Cubic Ba2ErBiO6 from first principles

This crystal was derived from Ba2ErSbO6 (Fm-3m) by replacing Sb by Bi.

PBEsol: plane-wave DFT (our DFT code), gave the structure
LDA+U: plane-wave DFT (VASP; U = 6 eV on Er f), relaxed for itself
MACE-MPA-0: machine-learned potential, relaxed for itself

Computing times, on virtual CPUs of a shared AMD EPYC server
Method | k-points | One run
PBEsol (our DFT code) | 7×7×7 | 36 s on 1 CPU
LDA+U (VASP) | 7×7×7 | not given
r2SCAN (VASP) | 7×7×7 | not given
HSE06 (our DFT code) | 7×7×7 | 7.4 min on 12 CPUs
sX-LDA (VASP) | 4×4×4 | not given
MACE-MPA-0 | n/a | under 1 s on 1 CPU
One run is the wall time to compute the 10-atom cell from scratch, at fixed geometry with those k-points, plus any analysis of its bands, orbitals and charges, which differs between methods.

A machine-learned potential finds that this structure, once disturbed, distorts and gains at least 6 meV per atom. PBEsol often misses the gap of magnetic compounds like this one. PBEsol: Without U the 4f levels lie too near the Fermi level. LDA+U: An open 4f shell can settle in one of several states. The spins were started parallel, and another order may lie lower. A review of the runs doubts the band gap from HSE06 (our DFT code), as the run may have ended in a false, metastable or unconverged electronic or spin state.

data_Ba2ErBiO6
_symmetry_space_group_name_H-M 'Fm-3m'
_symmetry_Int_Tables_number 225
_cell_length_a 8.544
_cell_length_b 8.544
_cell_length_c 8.544
_cell_angle_alpha 90
_cell_angle_beta 90
_cell_angle_gamma 90
loop_
_atom_site_label
_atom_site_fract_x
_atom_site_fract_y
_atom_site_fract_z
O1 0 0 0.2537
Bi1 0 0 0.5
Ba1 0.25 0.25 0.25
Er1 0 0 0

At 0 K, MACE-MPA-0 finds it unstable, with imaginary vibration at the zone centre (down to 113i cm⁻¹).

Formation energy (eV/atom): PBEsol gives −2.438, MACE-MPA-0 gives −2.585
Spin moment per atom (μB): PBEsol gives 0.30, LDA+U gives 0.30
Volume per atom (Å³): PBEsol gives 15.59, LDA+U gives 15.18, MACE-MPA-0 gives 16.32
Bulk modulus (GPa): MACE-MPA-0 gives 109

It has no band gap in PBEsol. The hybrid HSE06 in the program VASP has no result, as it failed a test of convergence.